Relaxed structures: PuCl3

One point defect at a time was put into PuCl3: Pu vacancy; H interstitial. The perfect cell has 24 atoms. In each cell the atoms and the lattice relaxed.

A neutral Pu vacancy in PuCl3 (P63/m), 24-atom cell, spin-polarized, relaxed in PBEsol:
{"group": "R3", "cell": {"a": 12.69, "c": 12.075}, "sites": [["Cl", "9b", 0.0731, 0.9012, 0.917], ["Cl", "9b", 0.0743, 0.891, 0.2357], ["Cl", "9b", 0.0816, 0.903, 0.595], ["Cl", "9b", 0.1669, 0.407, 0.0788], ["Cl", "9b", 0.1752, 0.4041, 0.7491], ["Cl", "9b", 0.1761, 0.402, 0.4229], ["Pu", "3a", 0, 0, 0.0933], ["Pu", "3a", 0, 0, 0.7409], ["Pu", "9b", 0.0037, 0.3435, 0.9179]]}
